Relaxed structures: SnGe

In SnGe, every Sn atom was replaced by Si or Pb. Each began in the structure of SnGe, and the atoms and the lattice relaxed within its symmetry.

SnGe (F-43m), relaxed in PBEsol (Quantum ESPRESSO):
{"group": "F-43m", "cell": {"a": 6.109}, "sites": [["Ge", "4d", 0.25, 0.25, 0.75], ["Sn", "4b", 0, 0, 0.5]]}

SnGe (F-43m), relaxed in r2SCAN+SOC (VASP):
{"group": "F-43m", "cell": {"a": 6.13}, "sites": [["Ge", "4d", 0.25, 0.25, 0.75], ["Sn", "4b", 0, 0, 0.5]]}

SiGe (F-43m), relaxed in PBEsol (Quantum ESPRESSO):
{"group": "F-43m", "cell": {"a": 5.537}, "sites": [["Ge", "4d", 0.25, 0.25, 0.75], ["Si", "4b", 0, 0, 0.5]]}

SiGe (F-43m), relaxed in r2SCAN+SOC (VASP):
{"group": "F-43m", "cell": {"a": 5.553}, "sites": [["Ge", "4d", 0.25, 0.25, 0.75], ["Si", "4b", 0, 0, 0.5]]}

PbGe (F-43m), relaxed in PBEsol (Quantum ESPRESSO):
{"group": "F-43m", "cell": {"a": 6.32}, "sites": [["Ge", "4d", 0.25, 0.25, 0.75], ["Pb", "4b", 0, 0, 0.5]]}

PbGe (F-43m), relaxed in r2SCAN+SOC (VASP):
{"group": "F-43m", "cell": {"a": 6.365}, "sites": [["Ge", "4d", 0.25, 0.25, 0.75], ["Pb", "4b", 0, 0, 0.5]]}

PbGe (F-43m), relaxed in LDA (CP2K):
{"group": "F-43m", "cell": {"a": 6.168}, "sites": [["Ge", "4d", 0.25, 0.25, 0.75], ["Pb", "4b", 0, 0, 0.5]]}

PbGe (F-43m), held on the lattice of SnGe, relaxed in PBEsol (Quantum ESPRESSO):
{"group": "F-43m", "cell": {"a": 6.109}, "sites": [["Ge", "4d", 0.25, 0.25, 0.75], ["Pb", "4b", 0, 0, 0.5]]}

PbGe (F-43m), held on the lattice of SnGe, relaxed in r2SCAN+SOC (VASP):
{"group": "F-43m", "cell": {"a": 6.13}, "sites": [["Ge", "4d", 0.25, 0.25, 0.75], ["Pb", "4b", 0, 0, 0.5]]}

PbGe (F-43m), held on the lattice of SnGe, relaxed in LDA (CP2K):
{"group": "F-43m", "cell": {"a": 6.018}, "sites": [["Ge", "4d", 0.25, 0.25, 0.75], ["Pb", "4b", 0, 0, 0.5]]}
